Relaxed structures: Hf2ZrS4Te2

Hydrostatic pressure was applied to Hf2ZrS4Te2. The atoms and the lattice relaxed at each pressure.

Hf2ZrS4Te2 (P3m1), relaxed in optB88-vdW (VASP):
{"group": "P3m1", "cell": {"a": 3.746, "c": 18.693}, "sites": [["Hf", "1a", 0, 0, 0.0201], ["Hf", "1a", 0, 0, 0.3255], ["S", "1b", "1/3", "2/3", 0.0907], ["S", "1b", "1/3", "2/3", 0.4007], ["S", "1b", "1/3", "2/3", 0.7485], ["S", "1c", "2/3", "1/3", 0.2505], ["Te", "1c", "2/3", "1/3", 0.5711], ["Te", "1c", "2/3", "1/3", 0.917], ["Zr", "1a", 0, 0, 0.676]]}

Hf2ZrS4Te2 (P3m1), relaxed in SCAN+rVV10 (VASP):
{"group": "P3m1", "cell": {"a": 3.72, "c": 18.709}, "sites": [["Hf", "1a", 0, 0, 0.0196], ["Hf", "1a", 0, 0, 0.326], ["S", "1b", "1/3", "2/3", 0.0891], ["S", "1b", "1/3", "2/3", 0.4], ["S", "1b", "1/3", "2/3", 0.748], ["S", "1c", "2/3", "1/3", 0.252], ["Te", "1c", "2/3", "1/3", 0.5716], ["Te", "1c", "2/3", "1/3", 0.9178], ["Zr", "1a", 0, 0, 0.6758]]}

Hf2ZrS4Te2 (P3m1), relaxed in HSE06+D3(BJ) (our DFT code):
{"group": "P3m1", "cell": {"a": 3.687, "c": 17.943}, "sites": [["Hf", "1a", 0, 0, 0.0181], ["Hf", "1a", 0, 0, 0.3267], ["S", "1b", "1/3", "2/3", 0.0925], ["S", "1b", "1/3", "2/3", 0.4051], ["S", "1b", "1/3", "2/3", 0.7517], ["S", "1c", "2/3", "1/3", 0.2486], ["Te", "1c", "2/3", "1/3", 0.569], ["Te", "1c", "2/3", "1/3", 0.9122], ["Zr", "1a", 0, 0, 0.6761]]}

Hf2ZrS4Te2 (P3m1), relaxed in LDA (SIESTA):
{"group": "P3m1", "cell": {"a": 3.633, "c": 17.893}, "sites": [["Hf", "1a", 0, 0, 0.0205], ["Hf", "1a", 0, 0, 0.3257], ["S", "1b", "1/3", "2/3", 0.0947], ["S", "1b", "1/3", "2/3", 0.4048], ["S", "1b", "1/3", "2/3", 0.7532], ["S", "1c", "2/3", "1/3", 0.247], ["Te", "1c", "2/3", "1/3", 0.5657], ["Te", "1c", "2/3", "1/3", 0.9123], ["Zr", "1a", 0, 0, 0.6762]]}

Hf2ZrS4Te2 (P3m1), at 1 GPa, relaxed in r2SCAN+D3(BJ) (our DFT code):
{"group": "P3m1", "cell": {"a": 3.719, "c": 18.281}, "sites": [["Hf", "1a", 0, 0, 0.0198], ["Hf", "1a", 0, 0, 0.3256], ["S", "1b", "1/3", "2/3", 0.0918], ["S", "1b", "1/3", "2/3", 0.4019], ["S", "1b", "1/3", "2/3", 0.7497], ["S", "1c", "2/3", "1/3", 0.2495], ["Te", "1c", "2/3", "1/3", 0.5701], ["Te", "1c", "2/3", "1/3", 0.9158], ["Zr", "1a", 0, 0, 0.6759]]}

Hf2ZrS4Te2 (P3m1), at 1 GPa, relaxed in rVV10 (our DFT code):
{"group": "P3m1", "cell": {"a": 3.754, "c": 18.31}, "sites": [["Hf", "1a", 0, 0, 0.0208], ["Hf", "1a", 0, 0, 0.3253], ["S", "1b", "1/3", "2/3", 0.0934], ["S", "1b", "1/3", "2/3", 0.4028], ["S", "1b", "1/3", "2/3", 0.7504], ["S", "1c", "2/3", "1/3", 0.2483], ["Te", "1c", "2/3", "1/3", 0.5683], ["Te", "1c", "2/3", "1/3", 0.9147], ["Zr", "1a", 0, 0, 0.676]]}

Hf2ZrS4Te2 (P3m1), at 1 GPa, relaxed in SCAN+rVV10 (VASP):
{"group": "P3m1", "cell": {"a": 3.702, "c": 18.355}, "sites": [["Hf", "1a", 0, 0, 0.0203], ["Hf", "1a", 0, 0, 0.3259], ["S", "1b", "1/3", "2/3", 0.0914], ["S", "1b", "1/3", "2/3", 0.4015], ["S", "1b", "1/3", "2/3", 0.7493], ["S", "1c", "2/3", "1/3", 0.2504], ["Te", "1c", "2/3", "1/3", 0.5693], ["Te", "1c", "2/3", "1/3", 0.9165], ["Zr", "1a", 0, 0, 0.6754]]}

Hf2ZrS4Te2 (P3m1), at 1 GPa, relaxed in HSE06+D3(BJ) (our DFT code):
{"group": "P3m1", "cell": {"a": 3.668, "c": 17.71}, "sites": [["Hf", "1a", 0, 0, 0.0185], ["Hf", "1a", 0, 0, 0.3266], ["S", "1b", "1/3", "2/3", 0.0941], ["S", "1b", "1/3", "2/3", 0.4064], ["S", "1b", "1/3", "2/3", 0.7528], ["S", "1c", "2/3", "1/3", 0.2473], ["Te", "1c", "2/3", "1/3", 0.5673], ["Te", "1c", "2/3", "1/3", 0.9112], ["Zr", "1a", 0, 0, 0.6759]]}

Hf2ZrS4Te2 (P3m1), at 2 GPa, relaxed in r2SCAN+D3(BJ) (our DFT code):
{"group": "P3m1", "cell": {"a": 3.701, "c": 18.017}, "sites": [["Hf", "1a", 0, 0, 0.02], ["Hf", "1a", 0, 0, 0.3256], ["S", "1b", "1/3", "2/3", 0.0932], ["S", "1b", "1/3", "2/3", 0.4033], ["S", "1b", "1/3", "2/3", 0.751], ["S", "1c", "2/3", "1/3", 0.2482], ["Te", "1c", "2/3", "1/3", 0.5684], ["Te", "1c", "2/3", "1/3", 0.9145], ["Zr", "1a", 0, 0, 0.6758]]}

Hf2ZrS4Te2 (P3m1), at 2 GPa, relaxed in rVV10 (our DFT code):
{"group": "P3m1", "cell": {"a": 3.733, "c": 18.085}, "sites": [["Hf", "1a", 0, 0, 0.0209], ["Hf", "1a", 0, 0, 0.3253], ["S", "1b", "1/3", "2/3", 0.0947], ["S", "1b", "1/3", "2/3", 0.404], ["S", "1b", "1/3", "2/3", 0.7518], ["S", "1c", "2/3", "1/3", 0.247], ["Te", "1c", "2/3", "1/3", 0.5668], ["Te", "1c", "2/3", "1/3", 0.9134], ["Zr", "1a", 0, 0, 0.676]]}

Hf2ZrS4Te2 (P3m1), at 2 GPa, relaxed in SCAN+rVV10 (VASP):
{"group": "P3m1", "cell": {"a": 3.684, "c": 18.061}, "sites": [["Hf", "1a", 0, 0, 0.0202], ["Hf", "1a", 0, 0, 0.3253], ["S", "1b", "1/3", "2/3", 0.0926], ["S", "1b", "1/3", "2/3", 0.4026], ["S", "1b", "1/3", "2/3", 0.7518], ["S", "1c", "2/3", "1/3", 0.2483], ["Te", "1c", "2/3", "1/3", 0.5683], ["Te", "1c", "2/3", "1/3", 0.9148], ["Zr", "1a", 0, 0, 0.6762]]}

Hf2ZrS4Te2 (P3m1), at 2 GPa, relaxed in HSE06+D3(BJ) (our DFT code):
{"group": "P3m1", "cell": {"a": 3.65, "c": 17.525}, "sites": [["Hf", "1a", 0, 0, 0.0187], ["Hf", "1a", 0, 0, 0.3265], ["S", "1b", "1/3", "2/3", 0.0954], ["S", "1b", "1/3", "2/3", 0.4074], ["S", "1b", "1/3", "2/3", 0.7538], ["S", "1c", "2/3", "1/3", 0.2462], ["Te", "1c", "2/3", "1/3", 0.5661], ["Te", "1c", "2/3", "1/3", 0.9102], ["Zr", "1a", 0, 0, 0.6757]]}

Hf2ZrS4Te2 (P3m1), at 4 GPa, relaxed in r2SCAN+D3(BJ) (our DFT code):
{"group": "P3m1", "cell": {"a": 3.668, "c": 17.649}, "sites": [["Hf", "1a", 0, 0, 0.0202], ["Hf", "1a", 0, 0, 0.3256], ["S", "1b", "1/3", "2/3", 0.0954], ["S", "1b", "1/3", "2/3", 0.4054], ["S", "1b", "1/3", "2/3", 0.7531], ["S", "1c", "2/3", "1/3", 0.2463], ["Te", "1c", "2/3", "1/3", 0.5661], ["Te", "1c", "2/3", "1/3", 0.9124], ["Zr", "1a", 0, 0, 0.6756]]}

Hf2ZrS4Te2 (P3m1), at 4 GPa, relaxed in rVV10 (our DFT code):
{"group": "P3m1", "cell": {"a": 3.693, "c": 17.776}, "sites": [["Hf", "1a", 0, 0, 0.0211], ["Hf", "1a", 0, 0, 0.3252], ["S", "1b", "1/3", "2/3", 0.0969], ["S", "1b", "1/3", "2/3", 0.406], ["S", "1b", "1/3", "2/3", 0.7541], ["S", "1c", "2/3", "1/3", 0.2451], ["Te", "1c", "2/3", "1/3", 0.5645], ["Te", "1c", "2/3", "1/3", 0.9113], ["Zr", "1a", 0, 0, 0.6758]]}

Hf2ZrS4Te2 (P3m1), at 4 GPa, relaxed in optB88-vdW (VASP):
{"group": "P3m1", "cell": {"a": 3.664, "c": 17.745}, "sites": [["Hf", "1a", 0, 0, 0.0205], ["Hf", "1a", 0, 0, 0.3254], ["S", "1b", "1/3", "2/3", 0.0965], ["S", "1b", "1/3", "2/3", 0.4061], ["S", "1b", "1/3", "2/3", 0.7543], ["S", "1c", "2/3", "1/3", 0.2454], ["Te", "1c", "2/3", "1/3", 0.5648], ["Te", "1c", "2/3", "1/3", 0.9113], ["Zr", "1a", 0, 0, 0.6757]]}

Hf2ZrS4Te2 (P3m1), at 4 GPa, relaxed in SCAN+rVV10 (VASP):
{"group": "P3m1", "cell": {"a": 3.647, "c": 17.727}, "sites": [["Hf", "1a", 0, 0, 0.0207], ["Hf", "1a", 0, 0, 0.3255], ["S", "1b", "1/3", "2/3", 0.0953], ["S", "1b", "1/3", "2/3", 0.4048], ["S", "1b", "1/3", "2/3", 0.7535], ["S", "1c", "2/3", "1/3", 0.2468], ["Te", "1c", "2/3", "1/3", 0.5653], ["Te", "1c", "2/3", "1/3", 0.9128], ["Zr", "1a", 0, 0, 0.6755]]}

Hf2ZrS4Te2 (P3m1), at 4 GPa, relaxed in HSE06+D3(BJ) (our DFT code):
{"group": "P3m1", "cell": {"a": 3.618, "c": 17.253}, "sites": [["Hf", "1a", 0, 0, 0.0189], ["Hf", "1a", 0, 0, 0.3264], ["S", "1b", "1/3", "2/3", 0.0973], ["S", "1b", "1/3", "2/3", 0.409], ["S", "1b", "1/3", "2/3", 0.7555], ["S", "1c", "2/3", "1/3", 0.2445], ["Te", "1c", "2/3", "1/3", 0.5642], ["Te", "1c", "2/3", "1/3", 0.9086], ["Zr", "1a", 0, 0, 0.6755]]}

Hf2ZrS4Te2 (P3m1), at 4 GPa, relaxed in LDA (SIESTA):
{"group": "P3m1", "cell": {"a": 3.563, "c": 17.292}, "sites": [["Hf", "1a", 0, 0, 0.0212], ["Hf", "1a", 0, 0, 0.3253], ["S", "1b", "1/3", "2/3", 0.0995], ["S", "1b", "1/3", "2/3", 0.4085], ["S", "1b", "1/3", "2/3", 0.7573], ["S", "1c", "2/3", "1/3", 0.2429], ["Te", "1c", "2/3", "1/3", 0.561], ["Te", "1c", "2/3", "1/3", 0.9086], ["Zr", "1a", 0, 0, 0.6757]]}
